Relaxed structures: Mo2CoS4

Biaxial strain was applied to Mo2CoS4 in the (010) plane. Positive strain is tensile. The atoms and the rest of the lattice relaxed, so that the only stress is the imposed one.

Mo2CoS4 (C2/m), -0.75% biaxial strain in the (010) plane, relaxed in PBE (VASP):
{"group": "C2/m", "cell": {"a": 12.297, "b": 3.217, "c": 5.876, "beta": 114.76}, "sites": [["Co", "2a", 0, 0, 0], ["Mo", "4i", 0.239, 0.5, 0.6829], ["S", "4i", 0.0973, 0, 0.4289], ["S", "4i", 0.1315, 0.5, 0.9759]]}

Mo2CoS4 (C2/m), -1.5% biaxial strain in the (010) plane, relaxed in PBE (VASP):
{"group": "C2/m", "cell": {"a": 12.204, "b": 3.233, "c": 5.832, "beta": 114.76}, "sites": [["Co", "2a", 0, 0, 0], ["Mo", "4i", 0.2386, 0.5, 0.6832], ["S", "4i", 0.0966, 0, 0.4294], ["S", "4i", 0.1312, 0.5, 0.9756]]}

Mo2CoS4 (C2/m), -2.25% biaxial strain in the (010) plane, relaxed in PBE (VASP):
{"group": "C2/m", "cell": {"a": 12.111, "b": 3.251, "c": 5.787, "beta": 114.76}, "sites": [["Co", "2a", 0, 0, 0], ["Mo", "4i", 0.2382, 0.5, 0.6835], ["S", "4i", 0.096, 0, 0.4301], ["S", "4i", 0.1308, 0.5, 0.9753]]}

Mo2CoS4 (C2/m), -2.25% biaxial strain in the (010) plane, other dimensions held, relaxed in PBE (VASP):
{"group": "C2/m", "cell": {"a": 12.111, "b": 3.201, "c": 5.787, "beta": 114.76}, "sites": [["Co", "2a", 0, 0, 0], ["Mo", "4i", 0.2385, 0.5, 0.684], ["S", "4i", 0.0953, 0, 0.4291], ["S", "4i", 0.1308, 0.5, 0.974]]}
